Crystal record: Ru4GeSi (Pmn21)

This crystal was built from Ni4GeSi (Pmn21; itself made from Ni2Si by substitution) by replacing Ni by Ru.

PBEsol: plane-wave DFT, gave the structure
MACE-MPA-0: machine-learned potential, relaxed for itself

Computing times, on virtual CPUs of a shared Intel Xeon (Granite Rapids) server
Method | k-points | One run
PBEsol | 9×7×5 | 4.4 min on 1 CPU
r2SCAN | 9×7×5 | 2.3 min on 2 CPUs
MACE-MPA-0 | n/a | under 1 s on 1 CPU
One run is the wall time to compute the 12-atom cell from scratch, at fixed geometry with those k-points, plus any analysis of its bands, orbitals and charges, which differs between methods.

The density of states is a broadened average over interpolated bands, and can be 20% or more from the value at the Fermi level itself.

Orthorhombic, Pmn21 (No. 31), with a = 4.034 Å, b = 5.281 Å, c = 7.449 Å
Si 2a (0, 0.052, 0.599)
Ru 2a (0, 0.737, 0.215), 2a (0, 0.231, 0.285), 2a (0, 0.587, 0.564), 2a (0, 0.079, 0.937)
Ge 2a (0, 0.552, 0.901)

Method | Formation energy (eV/atom) | Volume per atom (Å³) | Bulk modulus (GPa) | Density of states within 0.4 eV of E_F (states/eV per atom)
PBEsol | −0.268 | 13.22 | n/a | 0.82
MACE-MPA-0 | −0.242 | 13.61 | 290 | n/a

It has no band gap in PBEsol, and the states at the Fermi level are mainly Ru d.

At 0 K, MACE-MPA-0 finds no imaginary vibration in a supercell of 48 atoms.